Relaxed structures: AsSeBr

In AsSeBr, every Se atom was replaced by S or Te. Each began in the structure of AsSeBr, and the atoms and the lattice relaxed within its symmetry.

AsSeBr (P63mc), relaxed in PBEsol+D3(BJ) (GPAW):
{"group": "P6_3mc", "cell": {"a": 3.7, "c": 11.966}, "sites": [["As", "2b", "1/3", "2/3", 0.9987], ["Br", "2a", 0, 0, 0.1499], ["Se", "2b", "1/3", "2/3", 0.3782]]}

AsSeBr (P63mc), relaxed in vdW-DF-C09 (SIESTA):
{"group": "P6_3mc", "cell": {"a": 3.8, "c": 12.426}, "sites": [["As", "2b", "1/3", "2/3", 0.9992], ["Br", "2a", 0, 0, 0.1467], ["Se", "2b", "1/3", "2/3", 0.3808]]}

AsSBr (P63mc), relaxed in PBEsol+D3(BJ) (GPAW):
{"group": "P6_3mc", "cell": {"a": 3.612, "c": 11.817}, "sites": [["As", "2b", "1/3", "2/3", 0.9947], ["Br", "2a", 0, 0, 0.149], ["S", "2b", "1/3", "2/3", 0.3831]]}

AsSBr (P63mc), relaxed in r2SCAN+D3(BJ) (VASP):
{"group": "P6_3mc", "cell": {"a": 3.663, "c": 12.418}, "sites": [["As", "2b", "1/3", "2/3", 0.9945], ["Br", "2a", 0, 0, 0.1426], ["S", "2b", "1/3", "2/3", 0.3896]]}

AsSBr (P63mc), relaxed in vdW-DF-C09 (SIESTA):
{"group": "P6_3mc", "cell": {"a": 3.695, "c": 12.145}, "sites": [["As", "2b", "1/3", "2/3", 0.9948], ["Br", "2a", 0, 0, 0.1482], ["S", "2b", "1/3", "2/3", 0.3837]]}

AsTeBr (P63mc), relaxed in rev-vdW-DF2 (Quantum ESPRESSO) (doubtful):
{"group": "P6_3mc", "cell": {"a": 3.963, "c": 12.766}, "sites": [["As", "2b", "1/3", "2/3", 0.0036], ["Br", "2a", 0, 0, 0.1453], ["Te", "2b", "1/3", "2/3", 0.3778]]}

AsTeBr (P63mc), relaxed in PBEsol+D3(BJ) (GPAW):
{"group": "P6_3mc", "cell": {"a": 3.853, "c": 12.209}, "sites": [["As", "2b", "1/3", "2/3", 0.0037], ["Br", "2a", 0, 0, 0.1501], ["Te", "2b", "1/3", "2/3", 0.3729]]}

AsTeBr (P63mc), relaxed in r2SCAN+D3(BJ) (VASP):
{"group": "P6_3mc", "cell": {"a": 3.932, "c": 12.852}, "sites": [["As", "2b", "1/3", "2/3", 0.0035], ["Br", "2a", 0, 0, 0.1428], ["Te", "2b", "1/3", "2/3", 0.3804]]}

AsTeBr (P63mc), relaxed in vdW-DF-C09 (SIESTA):
{"group": "P6_3mc", "cell": {"a": 3.968, "c": 12.607}, "sites": [["As", "2b", "1/3", "2/3", 0.004], ["Br", "2a", 0, 0, 0.1473], ["Te", "2b", "1/3", "2/3", 0.3753]]}

AsTeBr (P63mc), held on the lattice of AsSeBr, relaxed in rev-vdW-DF2 (Quantum ESPRESSO):
{"group": "P6_3mc", "cell": {"a": 3.79, "c": 12.558}, "sites": [["As", "2b", "1/3", "2/3", 0.003], ["Br", "2a", 0, 0, 0.1523], ["Te", "2b", "1/3", "2/3", 0.3713]]}

AsTeBr (P63mc), held on the lattice of AsSeBr, relaxed in PBEsol+D3(BJ) (GPAW):
{"group": "P6_3mc", "cell": {"a": 3.7, "c": 11.967}, "sites": [["As", "2b", "1/3", "2/3", 0.0033], ["Br", "2a", 0, 0, 0.1563], ["Te", "2b", "1/3", "2/3", 0.367]]}

AsTeBr (P63mc), held on the lattice of AsSeBr, relaxed in r2SCAN+D3(BJ) (VASP):
{"group": "P6_3mc", "cell": {"a": 3.758, "c": 12.606}, "sites": [["As", "2b", "1/3", "2/3", 0.003], ["Br", "2a", 0, 0, 0.15], ["Te", "2b", "1/3", "2/3", 0.3737]]}

AsTeBr (P63mc), held on the lattice of AsSeBr, relaxed in vdW-DF-C09 (SIESTA):
{"group": "P6_3mc", "cell": {"a": 3.8, "c": 12.427}, "sites": [["As", "2b", "1/3", "2/3", 0.0036], ["Br", "2a", 0, 0, 0.1535], ["Te", "2b", "1/3", "2/3", 0.3696]]}
